Relaxed structures: Ti5Sn3

In Ti5Sn3, one Sn atom in 12 was replaced by Pb or Bi. All runs used one cell of 32 atoms, in which the atoms and the lattice relaxed.

Pb substituting for Sn in Ti5Sn3 (P63/mcm), 1 in 12, relaxed in r2SCAN:
{"group": "Amm2", "cell": {"a": 10.866, "b": 13.952, "c": 8.046}, "sites": [["Pb", "2b", 0.5, 0, 0.6114], ["Sn", "2a", 0, 0, 0.6067], ["Sn", "4c", 0.2493, 0, 0.3906], ["Sn", "4d", 0, 0.1957, 0.195], ["Sn", "4e", 0.5, 0.1961, 0.1974], ["Sn", "8f", 0.2497, 0.1954, 0.8041], ["Ti", "2a", 0, 0, 0.2413], ["Ti", "2b", 0.5, 0, 0.2389], ["Ti", "4c", 0.2453, 0, 0.7581], ["Ti", "4d", 0, 0.1216, 0.8772], ["Ti", "4e", 0.5, 0.124, 0.8816], ["Ti", "8f", 0.125, 0.1667, 0.4995], ["Ti", "8f", 0.2504, 0.1224, 0.1221], ["Ti", "8f", 0.3742, 0.1677, 0.4997]]}

Pb substituting for Sn in Ti5Sn3 (P63/mcm), 1 in 12, relaxed in PBEsol:
{"group": "Amm2", "cell": {"a": 10.766, "b": 13.849, "c": 7.983}, "sites": [["Pb", "2b", 0.5, 0, 0.6108], ["Sn", "2a", 0, 0, 0.6064], ["Sn", "4c", 0.2494, 0, 0.3909], ["Sn", "4d", 0, 0.1958, 0.1951], ["Sn", "4e", 0.5, 0.1962, 0.1975], ["Sn", "8f", 0.2496, 0.1955, 0.804], ["Ti", "2a", 0, 0, 0.2408], ["Ti", "2b", 0.5, 0, 0.2383], ["Ti", "4c", 0.2455, 0, 0.7586], ["Ti", "4d", 0, 0.1215, 0.8773], ["Ti", "4e", 0.5, 0.1238, 0.8817], ["Ti", "8f", 0.125, 0.1667, 0.4996], ["Ti", "8f", 0.2504, 0.1223, 0.1221], ["Ti", "8f", 0.3742, 0.1678, 0.4997]]}

Pb substituting for Sn in Ti5Sn3 (P63/mcm), 1 in 12, relaxed in HSE06:
{"group": "Amm2", "cell": {"a": 10.807, "b": 13.876, "c": 8.016}, "sites": [["Pb", "2a", 0, 0, 0.6105], ["Sn", "2b", 0.5, 0, 0.6065], ["Sn", "4c", 0.2506, 0, 0.391], ["Sn", "4d", 0, 0.1964, 0.1978], ["Sn", "4e", 0.5, 0.1961, 0.1956], ["Sn", "8f", 0.2503, 0.1957, 0.8037], ["Ti", "2a", 0, 0, 0.2384], ["Ti", "2b", 0.5, 0, 0.241], ["Ti", "4c", 0.2542, 0, 0.7581], ["Ti", "4d", 0, 0.1231, 0.8824], ["Ti", "4e", 0.5, 0.121, 0.8782], ["Ti", "8f", 0.1258, 0.1678, 0.4997], ["Ti", "8f", 0.2497, 0.1217, 0.1214], ["Ti", "8f", 0.375, 0.1668, 0.4996]]}

Bi substituting for Sn in Ti5Sn3 (P63/mcm), 1 in 12, relaxed in r2SCAN:
{"group": "Amm2", "cell": {"a": 10.869, "b": 13.944, "c": 8.06}, "sites": [["Bi", "2a", 0, 0, 0.6141], ["Sn", "2b", 0.5, 0, 0.6063], ["Sn", "4c", 0.2521, 0, 0.3887], ["Sn", "4d", 0, 0.1966, 0.1984], ["Sn", "4e", 0.5, 0.1957, 0.1949], ["Sn", "8f", 0.2504, 0.1954, 0.8041], ["Ti", "2a", 0, 0, 0.2401], ["Ti", "2b", 0.5, 0, 0.2416], ["Ti", "4c", 0.2553, 0, 0.7552], ["Ti", "4d", 0, 0.1251, 0.8839], ["Ti", "4e", 0.5, 0.1214, 0.8771], ["Ti", "8f", 0.1259, 0.1676, 0.4998], ["Ti", "8f", 0.2488, 0.1229, 0.1219], ["Ti", "8f", 0.3749, 0.1668, 0.4996]]}

Bi substituting for Sn in Ti5Sn3 (P63/mcm), 1 in 12, relaxed in PBEsol:
{"group": "Amm2", "cell": {"a": 10.767, "b": 13.838, "c": 7.998}, "sites": [["Bi", "2a", 0, 0, 0.6133], ["Sn", "2b", 0.5, 0, 0.6062], ["Sn", "4c", 0.252, 0, 0.389], ["Sn", "4d", 0, 0.1967, 0.1984], ["Sn", "4e", 0.5, 0.1958, 0.1951], ["Sn", "8f", 0.2505, 0.1955, 0.8041], ["Ti", "2a", 0, 0, 0.2398], ["Ti", "2b", 0.5, 0, 0.2411], ["Ti", "4c", 0.255, 0, 0.7556], ["Ti", "4d", 0, 0.1246, 0.8839], ["Ti", "4e", 0.5, 0.1211, 0.8775], ["Ti", "8f", 0.1261, 0.1676, 0.4997], ["Ti", "8f", 0.2488, 0.1228, 0.1218], ["Ti", "8f", 0.3749, 0.1668, 0.4996]]}

Bi substituting for Sn in Ti5Sn3 (P63/mcm), 1 in 12, relaxed in HSE06:
{"group": "Amm2", "cell": {"a": 10.811, "b": 13.877, "c": 8.019}, "sites": [["Bi", "2a", 0, 0, 0.6126], ["Sn", "2b", 0.5, 0, 0.6061], ["Sn", "4c", 0.2521, 0, 0.3895], ["Sn", "4d", 0, 0.1969, 0.1985], ["Sn", "4e", 0.5, 0.1959, 0.1954], ["Sn", "8f", 0.2503, 0.1958, 0.8038], ["Ti", "2a", 0, 0, 0.2388], ["Ti", "2b", 0.5, 0, 0.2407], ["Ti", "4c", 0.2549, 0, 0.7564], ["Ti", "4d", 0, 0.1244, 0.8839], ["Ti", "4e", 0.5, 0.1212, 0.8776], ["Ti", "8f", 0.1258, 0.1675, 0.4998], ["Ti", "8f", 0.249, 0.1223, 0.1215], ["Ti", "8f", 0.3749, 0.1668, 0.4997]]}
